Relaxed structures: CsBiH

In CsBiH, a fraction x of the Cs atoms was replaced by Rb. Every composition used one cell of 12 atoms with 4 of these sites, and the atoms and the lattice relaxed.

CsBiH (P-1), relaxed in PBEsol (VASP):
{"group": "P-1", "cell": {"a": 5.194, "b": 6.036, "c": 7.259, "alpha": 114.56, "beta": 91.49, "gamma": 90.0}, "sites": [["Bi", "2i", 0.2028, 0.4209, 0.8416], ["Cs", "2i", 0.2733, 0.1298, 0.2596], ["H", "2i", 0.0589, 0.6767, 0.3535]]}

CsBiH (P-1), relaxed in r2SCAN (GPAW):
{"group": "P-1", "cell": {"a": 5.381, "b": 6.11, "c": 7.468, "alpha": 114.14, "beta": 91.15, "gamma": 90.0}, "sites": [["Bi", "2i", 0.2026, 0.5795, 0.1587], ["Cs", "2i", 0.2655, 0.8715, 0.743], ["H", "2i", 0.0407, 0.3292, 0.6582]]}

Cs3RbBi4H4 (P1), relaxed in r2SCAN (GPAW):
12
Lattice="6.8057 -3.0216 0.15 0.1045 6.0441 5.3337 0.1024 -6.0479 5.3378" pbc="T T T"
Rb 1.747 -0.011 1.36
Cs 5.147 -3.032 4.06
Bi 1.202 3.071 4.247
Bi 1.166 -3.083 4.274
H 4.608 -0.062 5.238
H 4.542 -5.97 5.304
H 2.415 -2.957 5.605
H 2.446 2.946 5.583
Bi 5.836 -6.09 6.595
Bi 5.871 0.046 6.554
Cs 1.874 0.004 6.757
Cs 5.223 -3.015 9.353

CsRbBi2H2 (P1), relaxed in PBEsol (VASP):
12
Lattice="6.6484 -2.9384 0.0835 0.0502 5.8667 5.0779 0.0264 -5.9366 5.1564" pbc="T T T"
Rb 1.714 -0.028 1.305
Cs 4.931 -2.965 3.812
Bi 1.116 2.811 4.011
Bi 1.104 -3.091 4.05
H 4.349 -6.018 5.03
H 4.361 -0.116 4.991
H 2.344 -2.858 5.407
H 2.356 3.044 5.367
Bi 5.672 -5.834 6.31
Bi 5.684 0.068 6.271
Rb 1.753 -0.063 6.422
Cs 4.969 -3 8.93

RbBiH (P-1), relaxed in PBEsol (VASP):
{"group": "P-1", "cell": {"a": 4.966, "b": 5.785, "c": 7.251, "alpha": 66.65, "beta": 85.72, "gamma": 89.88}, "sites": [["Bi", "2i", 0.2269, 0.5786, 0.8336], ["H", "2i", 0.0386, 0.3233, 0.3453], ["Rb", "2i", 0.2452, 0.8733, 0.2562]]}
